Relaxed structures: Fe5Zn

In Fe5Zn, every Zn atom was replaced by Cd, In or Hg. Each began in the structure of Fe5Zn, and the atoms and the lattice relaxed within its symmetry.

Fe5Zn (Cmmm), spin-polarized, relaxed in PBEsol:
{"group": "Cmmm", "cell": {"a": 3.965, "b": 11.853, "c": 2.876}, "sites": [["Fe", "2a", 0, 0, 0], ["Fe", "4i", 0, 0.3283, 0], ["Fe", "4j", 0, 0.1641, 0.5], ["Zn", "2c", 0, 0.5, 0.5]]}

Fe5Zn (Cmmm), spin-polarized, relaxed in HSE06 (doubtful):
{"group": "Cmmm", "cell": {"a": 4.092, "b": 12.453, "c": 2.992}, "sites": [["Fe", "2a", 0, 0, 0], ["Fe", "4i", 0, 0.33, 0], ["Fe", "4j", 0, 0.1638, 0.5], ["Zn", "2c", 0, 0.5, 0.5]]}

Fe5Zn (Cmmm), spin-polarized, relaxed in HISS (doubtful):
{"group": "Cmmm", "cell": {"a": 4.013, "b": 12.139, "c": 3.272}, "sites": [["Fe", "2a", 0, 0, 0], ["Fe", "4i", 0, 0.3317, 0], ["Fe", "4j", 0, 0.1693, 0.5], ["Zn", "2c", 0, 0.5, 0.5]]}

Fe5Cd (Cmmm), spin-polarized, relaxed in HSE06:
{"group": "Cmmm", "cell": {"a": 4.38, "b": 12.55, "c": 3.022}, "sites": [["Cd", "2c", 0, 0.5, 0.5], ["Fe", "2a", 0, 0, 0], ["Fe", "4i", 0, 0.316, 0], ["Fe", "4j", 0, 0.1634, 0.5]]}

Fe5Cd (Cmmm), spin-polarized, relaxed in HISS (doubtful):
{"group": "Cmmm", "cell": {"a": 4.267, "b": 12.576, "c": 3.291}, "sites": [["Cd", "2c", 0, 0.5, 0.5], ["Fe", "2a", 0, 0, 0], ["Fe", "4i", 0, 0.3226, 0], ["Fe", "4j", 0, 0.1654, 0.5]]}

Fe5In (Cmmm), spin-polarized, relaxed in PBEsol:
{"group": "Cmmm", "cell": {"a": 4.076, "b": 12.045, "c": 3.054}, "sites": [["Fe", "2a", 0, 0, 0], ["Fe", "4i", 0, 0.3212, 0], ["Fe", "4j", 0, 0.1658, 0.5], ["In", "2c", 0, 0.5, 0.5]]}

Fe5In (Cmmm), spin-polarized, relaxed in HSE06:
{"group": "Cmmm", "cell": {"a": 4.226, "b": 12.658, "c": 3.133}, "sites": [["Fe", "2a", 0, 0, 0], ["Fe", "4i", 0, 0.3214, 0], ["Fe", "4j", 0, 0.1634, 0.5], ["In", "2c", 0, 0.5, 0.5]]}

Fe5In (Cmmm), spin-polarized, relaxed in HISS (doubtful):
{"group": "Cmmm", "cell": {"a": 4.271, "b": 12.607, "c": 3.274}, "sites": [["Fe", "2a", 0, 0, 0], ["Fe", "4i", 0, 0.3213, 0], ["Fe", "4j", 0, 0.1644, 0.5], ["In", "2c", 0, 0.5, 0.5]]}

Fe5Hg (Cmmm), spin-polarized, relaxed in HSE06:
{"group": "Cmmm", "cell": {"a": 4.216, "b": 12.611, "c": 3.169}, "sites": [["Fe", "2a", 0, 0, 0], ["Fe", "4i", 0, 0.3223, 0], ["Fe", "4j", 0, 0.1663, 0.5], ["Hg", "2c", 0, 0.5, 0.5]]}

Fe5Hg (Cmmm), spin-polarized, relaxed in HISS (doubtful):
{"group": "Cmmm", "cell": {"a": 4.261, "b": 12.797, "c": 3.297}, "sites": [["Fe", "2a", 0, 0, 0], ["Fe", "4i", 0, 0.3224, 0], ["Fe", "4j", 0, 0.1675, 0.5], ["Hg", "2c", 0, 0.5, 0.5]]}

Fe5Cd (Cmmm), held on the lattice of Fe5Zn, spin-polarized, relaxed in PBEsol:
{"group": "Cmmm", "cell": {"a": 3.965, "b": 11.853, "c": 2.876}, "sites": [["Cd", "2c", 0, 0.5, 0.5], ["Fe", "2a", 0, 0, 0], ["Fe", "4i", 0, 0.3214, 0], ["Fe", "4j", 0, 0.1643, 0.5]]}

Fe5Cd (Cmmm), held on the lattice of Fe5Zn, spin-polarized, relaxed in HSE06 (doubtful):
{"group": "Cmmm", "cell": {"a": 4.092, "b": 12.453, "c": 2.992}, "sites": [["Cd", "2c", 0, 0.5, 0.5], ["Fe", "2a", 0, 0, 0], ["Fe", "4i", 0, 0.3231, 0], ["Fe", "4j", 0, 0.1645, 0.5]]}

Fe5Cd (Cmmm), held on the lattice of Fe5Zn, spin-polarized, relaxed in HISS (doubtful):
{"group": "Cmmm", "cell": {"a": 4.013, "b": 12.14, "c": 3.272}, "sites": [["Cd", "2c", 0, 0.5, 0.5], ["Fe", "2a", 0, 0, 0], ["Fe", "4i", 0, 0.326, 0], ["Fe", "4j", 0, 0.1704, 0.5]]}
